Relaxed structures: Mg2PN3

A uniaxial stress strained Mg2PN3 along [001]. Positive strain is tensile. The atoms and the rest of the lattice relaxed, so that the only stress is the imposed one.

Mg2PN3 (Cmc21), relaxed in BLYP (VASP):
{"group": "Cmc2_1", "cell": {"a": 9.781, "b": 5.688, "c": 4.846}, "sites": [["Mg", "8b", 0.1635, 0.1655, 0.5079], ["N", "4a", 0, 0.3885, 0.3701], ["N", "8b", 0.1407, 0.1971, 0.9448], ["P", "4a", 0, 0.3381, 0.0182]]}

Mg2PN3 (Cmc21), relaxed in SCAN+rVV10 (VASP):
{"group": "Cmc2_1", "cell": {"a": 9.683, "b": 5.629, "c": 4.684}, "sites": [["Mg", "8b", 0.1634, 0.1661, 0.4987], ["N", "4a", 0, 0.3899, 0.3762], ["N", "8b", 0.1406, 0.1968, 0.9494], ["P", "4a", 0, 0.3379, 0.0214]]}

Mg2PN3 (Cmc21), -1% uniaxial strain along [001], relaxed in r2SCAN (our DFT code):
{"group": "Cmc2_1", "cell": {"a": 9.744, "b": 5.671, "c": 4.66}, "sites": [["Mg", "8b", 0.1634, 0.1661, 0.4954], ["N", "4a", 0, 0.3905, 0.3784], ["N", "8b", 0.1404, 0.1968, 0.9512], ["P", "4a", 0, 0.3379, 0.022]]}

Mg2PN3 (Cmc21), -1% uniaxial strain along [001], relaxed in PBEsol (our DFT code):
{"group": "Cmc2_1", "cell": {"a": 9.756, "b": 5.685, "c": 4.666}, "sites": [["Mg", "8b", 0.1633, 0.166, 0.4958], ["N", "4a", 0, 0.3903, 0.3786], ["N", "8b", 0.1407, 0.1964, 0.951], ["P", "4a", 0, 0.3378, 0.0215]]}

Mg2PN3 (Cmc21), -1% uniaxial strain along [001], relaxed in BLYP (VASP):
{"group": "Cmc2_1", "cell": {"a": 9.801, "b": 5.706, "c": 4.798}, "sites": [["Mg", "8b", 0.1635, 0.1655, 0.5046], ["N", "4a", 0, 0.3891, 0.3724], ["N", "8b", 0.1405, 0.1971, 0.9465], ["P", "4a", 0, 0.338, 0.0191]]}

Mg2PN3 (Cmc21), -1% uniaxial strain along [001], relaxed in SCAN+rVV10 (VASP):
{"group": "Cmc2_1", "cell": {"a": 9.703, "b": 5.647, "c": 4.637}, "sites": [["Mg", "8b", 0.1635, 0.166, 0.4951], ["N", "4a", 0, 0.3904, 0.3789], ["N", "8b", 0.1405, 0.1967, 0.9513], ["P", "4a", 0, 0.3378, 0.0222]]}

Mg2PN3 (Cmc21), -1% uniaxial strain along [001], relaxed in r2SCAN+D3(BJ) (our DFT code):
{"group": "Cmc2_1", "cell": {"a": 9.711, "b": 5.653, "c": 4.629}, "sites": [["Mg", "8b", 0.1635, 0.166, 0.494], ["N", "4a", 0, 0.3902, 0.38], ["N", "8b", 0.1406, 0.1964, 0.9517], ["P", "4a", 0, 0.3376, 0.0224]]}

Mg2PN3 (Cmc21), -0.5% uniaxial strain along [001], relaxed in r2SCAN (our DFT code):
{"group": "Cmc2_1", "cell": {"a": 9.733, "b": 5.662, "c": 4.684}, "sites": [["Mg", "8b", 0.1634, 0.1661, 0.4972], ["N", "4a", 0, 0.3903, 0.377], ["N", "8b", 0.1404, 0.1969, 0.9503], ["P", "4a", 0, 0.338, 0.0216]]}

Mg2PN3 (Cmc21), -0.5% uniaxial strain along [001], relaxed in PBEsol (our DFT code):
{"group": "Cmc2_1", "cell": {"a": 9.746, "b": 5.675, "c": 4.689}, "sites": [["Mg", "8b", 0.1633, 0.166, 0.4975], ["N", "4a", 0, 0.3901, 0.3772], ["N", "8b", 0.1408, 0.1965, 0.9501], ["P", "4a", 0, 0.3379, 0.0212]]}

Mg2PN3 (Cmc21), -0.5% uniaxial strain along [001], relaxed in BLYP (VASP):
{"group": "Cmc2_1", "cell": {"a": 9.791, "b": 5.697, "c": 4.822}, "sites": [["Mg", "8b", 0.1635, 0.1655, 0.5063], ["N", "4a", 0, 0.3888, 0.3712], ["N", "8b", 0.1406, 0.1971, 0.9456], ["P", "4a", 0, 0.338, 0.0187]]}

Mg2PN3 (Cmc21), -0.5% uniaxial strain along [001], relaxed in SCAN+rVV10 (VASP):
{"group": "Cmc2_1", "cell": {"a": 9.693, "b": 5.638, "c": 4.66}, "sites": [["Mg", "8b", 0.1635, 0.166, 0.4969], ["N", "4a", 0, 0.3902, 0.3775], ["N", "8b", 0.1405, 0.1968, 0.9503], ["P", "4a", 0, 0.3379, 0.0218]]}

Mg2PN3 (Cmc21), -0.5% uniaxial strain along [001], relaxed in r2SCAN+D3(BJ) (our DFT code):
{"group": "Cmc2_1", "cell": {"a": 9.701, "b": 5.644, "c": 4.653}, "sites": [["Mg", "8b", 0.1635, 0.1661, 0.4958], ["N", "4a", 0, 0.39, 0.3785], ["N", "8b", 0.1407, 0.1964, 0.9508], ["P", "4a", 0, 0.3377, 0.022]]}

Mg2PN3 (Cmc21), +0.5% uniaxial strain along [001], relaxed in r2SCAN (our DFT code):
{"group": "Cmc2_1", "cell": {"a": 9.713, "b": 5.644, "c": 4.731}, "sites": [["Mg", "8b", 0.1633, 0.1662, 0.5008], ["N", "4a", 0, 0.3899, 0.3743], ["N", "8b", 0.1406, 0.1969, 0.9485], ["P", "4a", 0, 0.3381, 0.0208]]}

Mg2PN3 (Cmc21), +0.5% uniaxial strain along [001], relaxed in PBEsol (our DFT code):
{"group": "Cmc2_1", "cell": {"a": 9.725, "b": 5.657, "c": 4.736}, "sites": [["Mg", "8b", 0.1632, 0.1661, 0.5011], ["N", "4a", 0, 0.3897, 0.3745], ["N", "8b", 0.1409, 0.1965, 0.9483], ["P", "4a", 0, 0.338, 0.0205]]}

Mg2PN3 (Cmc21), +0.5% uniaxial strain along [001], relaxed in BLYP (VASP):
{"group": "Cmc2_1", "cell": {"a": 9.771, "b": 5.68, "c": 4.871}, "sites": [["Mg", "8b", 0.1635, 0.1656, 0.5095], ["N", "4a", 0, 0.3882, 0.3689], ["N", "8b", 0.1407, 0.1971, 0.944], ["P", "4a", 0, 0.3381, 0.0178]]}

Mg2PN3 (Cmc21), +0.5% uniaxial strain along [001], relaxed in SCAN+rVV10 (VASP):
{"group": "Cmc2_1", "cell": {"a": 9.674, "b": 5.62, "c": 4.707}, "sites": [["Mg", "8b", 0.1634, 0.1661, 0.5004], ["N", "4a", 0, 0.3896, 0.3749], ["N", "8b", 0.1406, 0.1969, 0.9485], ["P", "4a", 0, 0.338, 0.021]]}

Mg2PN3 (Cmc21), +0.5% uniaxial strain along [001], relaxed in r2SCAN+D3(BJ) (our DFT code):
{"group": "Cmc2_1", "cell": {"a": 9.681, "b": 5.626, "c": 4.699}, "sites": [["Mg", "8b", 0.1634, 0.1662, 0.4994], ["N", "4a", 0, 0.3896, 0.3758], ["N", "8b", 0.1408, 0.1965, 0.949], ["P", "4a", 0, 0.3378, 0.0212]]}

Mg2PN3 (Cmc21), +1% uniaxial strain along [001], relaxed in r2SCAN (our DFT code):
{"group": "Cmc2_1", "cell": {"a": 9.703, "b": 5.635, "c": 4.754}, "sites": [["Mg", "8b", 0.1633, 0.1663, 0.5026], ["N", "4a", 0, 0.3896, 0.3729], ["N", "8b", 0.1406, 0.1969, 0.9476], ["P", "4a", 0, 0.3381, 0.0203]]}

Mg2PN3 (Cmc21), +1% uniaxial strain along [001], relaxed in PBEsol (our DFT code):
{"group": "Cmc2_1", "cell": {"a": 9.715, "b": 5.648, "c": 4.76}, "sites": [["Mg", "8b", 0.1632, 0.1662, 0.5028], ["N", "4a", 0, 0.3895, 0.3731], ["N", "8b", 0.141, 0.1966, 0.9475], ["P", "4a", 0, 0.3381, 0.0201]]}

Mg2PN3 (Cmc21), +1% uniaxial strain along [001], relaxed in BLYP (VASP):
{"group": "Cmc2_1", "cell": {"a": 9.761, "b": 5.672, "c": 4.895}, "sites": [["Mg", "8b", 0.1635, 0.1656, 0.511], ["N", "4a", 0, 0.3879, 0.3679], ["N", "8b", 0.1408, 0.1972, 0.9432], ["P", "4a", 0, 0.3382, 0.0173]]}

Mg2PN3 (Cmc21), +1% uniaxial strain along [001], relaxed in SCAN+rVV10 (VASP):
{"group": "Cmc2_1", "cell": {"a": 9.664, "b": 5.611, "c": 4.731}, "sites": [["Mg", "8b", 0.1634, 0.1661, 0.5022], ["N", "4a", 0, 0.3894, 0.3736], ["N", "8b", 0.1407, 0.197, 0.9476], ["P", "4a", 0, 0.3381, 0.0206]]}

Mg2PN3 (Cmc21), +1% uniaxial strain along [001], relaxed in r2SCAN+D3(BJ) (our DFT code):
{"group": "Cmc2_1", "cell": {"a": 9.671, "b": 5.617, "c": 4.723}, "sites": [["Mg", "8b", 0.1634, 0.1663, 0.5012], ["N", "4a", 0, 0.3894, 0.3744], ["N", "8b", 0.1409, 0.1965, 0.948], ["P", "4a", 0, 0.3378, 0.0208]]}

Mg2PN3 (Cmc21), +1% uniaxial strain along [001], other dimensions held, relaxed in r2SCAN (our DFT code):
{"group": "Cmc2_1", "cell": {"a": 9.723, "b": 5.653, "c": 4.754}, "sites": [["Mg", "8b", 0.1633, 0.1662, 0.5021], ["N", "4a", 0, 0.39, 0.3731], ["N", "8b", 0.1405, 0.1971, 0.948], ["P", "4a", 0, 0.3383, 0.0204]]}

Mg2PN3 (Cmc21), +1% uniaxial strain along [001], other dimensions held, relaxed in PBEsol (our DFT code):
{"group": "Cmc2_1", "cell": {"a": 9.735, "b": 5.666, "c": 4.76}, "sites": [["Mg", "8b", 0.1632, 0.1661, 0.5023], ["N", "4a", 0, 0.3899, 0.3732], ["N", "8b", 0.1408, 0.1967, 0.9478], ["P", "4a", 0, 0.3382, 0.0201]]}

Mg2PN3 (Cmc21), +1% uniaxial strain along [001], other dimensions held, relaxed in BLYP (VASP):
{"group": "Cmc2_1", "cell": {"a": 9.781, "b": 5.688, "c": 4.895}, "sites": [["Mg", "8b", 0.1635, 0.1655, 0.5106], ["N", "4a", 0, 0.3882, 0.368], ["N", "8b", 0.1407, 0.1973, 0.9435], ["P", "4a", 0, 0.3383, 0.0174]]}

Mg2PN3 (Cmc21), +1% uniaxial strain along [001], other dimensions held, relaxed in SCAN+rVV10 (VASP):
{"group": "Cmc2_1", "cell": {"a": 9.684, "b": 5.629, "c": 4.731}, "sites": [["Mg", "8b", 0.1633, 0.166, 0.5017], ["N", "4a", 0, 0.3897, 0.3737], ["N", "8b", 0.1406, 0.1972, 0.948], ["P", "4a", 0, 0.3383, 0.0206]]}

Mg2PN3 (Cmc21), +1% uniaxial strain along [001], other dimensions held, relaxed in r2SCAN+D3(BJ) (our DFT code):
{"group": "Cmc2_1", "cell": {"a": 9.691, "b": 5.635, "c": 4.723}, "sites": [["Mg", "8b", 0.1633, 0.1662, 0.5007], ["N", "4a", 0, 0.3897, 0.3746], ["N", "8b", 0.1407, 0.1967, 0.9485], ["P", "4a", 0, 0.338, 0.0209]]}
